Relaxed structures: PtSe2

In a sheet of PtSe2, every Pt atom was replaced by Ti or Zr. Each began in the structure of PtSe2, and the atoms and the in-plane lattice relaxed within its symmetry.

A sheet of ZrSe2, held on the lattice of PtSe2, relaxed in PBEsol:
3
Lattice="1.85 -3.2043 0 1.85 3.2043 0 0 0 15.6331" pbc="T T F"
Se 1.85 1.068 6.22
Zr 0 0 7.817
Se 1.85 -1.068 9.413
